CoPtCu10 (C2/m)

This crystal was derived from PtCu5 (Cmmm) by replacing 50% of the Pt by Co in an ordered pattern.

Method
The geometry is from r2SCAN (our DFT code, 500 eV cutoff) under symmetry constraints. Values from the hybrid HSE06 (our DFT code) and PBEsol (our DFT code) follow a separate relaxation.

Computing times, on virtual CPUs of a shared AMD EPYC server
Method | k-points | One run
r2SCAN (our DFT code) | 6×6×6 | 2.6 min on 2 CPUs
PBEsol (our DFT code) | 6×6×6 | 2.3 min on 1 CPU
TM (VASP) | 6×6×6 | not given
r2SCAN+rVV10 (our DFT code) | 6×6×6 | 1.8 min on 2 CPUs
HSE06 (our DFT code) | 6×6×6 | 2.4 min on 16 CPUs
PBEsol+DMFT (w2dynamics) | 8×8×6 | not given
One run is the wall time to compute the 12-atom cell from scratch, at fixed geometry with those k-points, plus any analysis of its bands, orbitals and charges, which differs between methods. DMFT's k-points and times are for primitive cells, which can have fewer atoms, and one run covers its bands and all the iterations of its loop.

r2SCAN tends to overstate a metal's moments. HSE06 tends to make a metal's bands too wide and its moments too large, so a GGA is often nearer to measurement. The density of states is a broadened average over interpolated bands, and can be 20% or more from the value at the Fermi level itself. Bulk CoPtCu10 was computed with parallel spins. At its relaxed geometry under PBEsol, the lower of two antiparallel starts ends within 15 meV per magnetic atom, so the true order is left open. That test may not hold for r2SCAN, which finds much larger moments.

Structure
{"space_group": "C2/m (No. 12)", "abc_angstrom": [7.319, 7.24, 5.676], "angles": [90, 108.7, 90], "sites": [["Cu", "4e", 0.25, 0.25, 0], ["Cu", "4i", 0.1628, 0, 0.6624], ["Cu", "4i", 0.3316, 0, 0.3377], ["Cu", "8j", 0.0844, 0.2463, 0.3373], ["Co", "2a", 0, 0, 0], ["Pt", "2b", 0, 0.5, 0]]}

Stability
At 0 K, r2SCAN finds no imaginary vibration at the zone centre. Its r2SCAN energy of mixing from PtCu5 and CoCu5 in the Cmmm structure is +4 meV/atom.

Properties
Property | r2SCAN | HSE06 | PBEsol
Formation energy (eV/atom) | −0.008 | −0.066 | 0.023
Spin moment per atom (μB) | 0.15 | 0.16 | 0.10
Volume per atom (Å³) | 11.87 | 12.36 | 11.62
Bulk modulus (GPa) | n/a | n/a | 180
Density of states within 0.4 eV of E_F (states/eV per atom) | 0.34 | 0.23 | 0.58
Shear modulus (GPa) | n/a | n/a | 63

It has no band gap in r2SCAN. It has none in HSE06 either. The force field EAM disagrees on the bulk modulus, giving 125 GPa. Dynamical mean-field theory (PBEsol+DMFT in w2dynamics; U = 7.3 eV and J = 0.88 eV on Co d) describes the paramagnet at 600 K. Such results depend on U and J. The paramagnet is a metal whose quasiparticles are damped, so its mass enhancement is rough. It has a mass enhancement of 4.0 and unscreened d moments of up to 1.5 μB.